Trigonal Hf3ScBi2As2 from first principles

This crystal was modelled from Hf3ZrBi2As2 (P3m1) by replacing Zr by Sc.

The geometry is from r2SCAN (500 eV cutoff) under symmetry constraints. Values from PBEsol, the machine-learned potential PET-OMAD-S and the hybrid HSEsol follow a separate relaxation.

Computing times, on virtual CPUs of a shared AMD EPYC server
Method | k-points | One run
r2SCAN | 12×12×3 | 2.5 min on 1 CPU
PBEsol | 12×12×3 | 90 s on 1 CPU
HSE06 | 10×10×3 | 66 s on 12 CPUs
HSEsol | 10×10×3 | 87 s on 8 CPUs
PET-OMAD-S | n/a | under 1 s on 1 CPU
One run is the wall time to compute the 8-atom cell from scratch, at fixed geometry with those k-points, plus any analysis of its bands, orbitals and charges, which differs between methods.

HSEsol tends to make a metal's bands too wide and its moments too large, so a GGA is often nearer to measurement. HSEsol is HSE06's screened hybrid on PBEsol in place of PBE. The density of states is a broadened average over interpolated bands, and can be 20% or more from the value at the Fermi level itself.

Trigonal, P3m1 (No. 156), with a = 3.945 Å, c = 13.460 Å
As 1c (2/3, 1/3, 0.3962), 1c (2/3, 1/3, 0.8970)
Sc 1b (1/3, 2/3, 0.7894)
Hf 1a (0, 0, 0.0035), 1a (0, 0, 0.2930), 1b (1/3, 2/3, 0.4996)
Bi 1a (0, 0, 0.6432), 1b (1/3, 2/3, 0.1481)

At 0 K, PBEsol finds no imaginary vibration at the zone centre.

Formation energy (eV/atom): r2SCAN gives −0.848, PBEsol gives −0.771, PET-OMAD-S gives −0.779
Volume per atom (Å³): r2SCAN gives 22.68, PBEsol gives 22.06, PET-OMAD-S gives 22.04, HSEsol gives 21.96
Bulk modulus (GPa): r2SCAN gives 102, PBEsol gives 103, PET-OMAD-S gives 98
Density of states at E_F (states/eV per atom): r2SCAN gives 0.48, PBEsol gives 0.50, HSEsol gives 0.41
Shear modulus (GPa): r2SCAN gives 57, PBEsol gives 53, PET-OMAD-S gives 51
Debye temperature from elasticity (K): r2SCAN gives 272, PBEsol gives 263, PET-OMAD-S gives 257
Highest phonon at Γ (cm⁻¹): PBEsol gives 256, PET-OMAD-S gives 254

It has no band gap in r2SCAN, and the states at the Fermi level are mainly Hf d. It has none in HSE06 or HSEsol either.